Relaxed structures: SiC

In SiC, every Si atom was replaced by Ti or Sn. Each began in the structure of SiC, and the atoms and the lattice relaxed within its symmetry.

TiC (F-43m), relaxed in PBEsol (VASP):
{"group": "F-43m", "cell": {"a": 4.687}, "sites": [["C", "4d", 0.25, 0.25, 0.75], ["Ti", "4a", 0, 0, 0]]}

SnC (F-43m), relaxed in MS2 (VASP):
{"group": "F-43m", "cell": {"a": 5.04}, "sites": [["C", "4d", 0.25, 0.25, 0.75], ["Sn", "4a", 0, 0, 0]]}
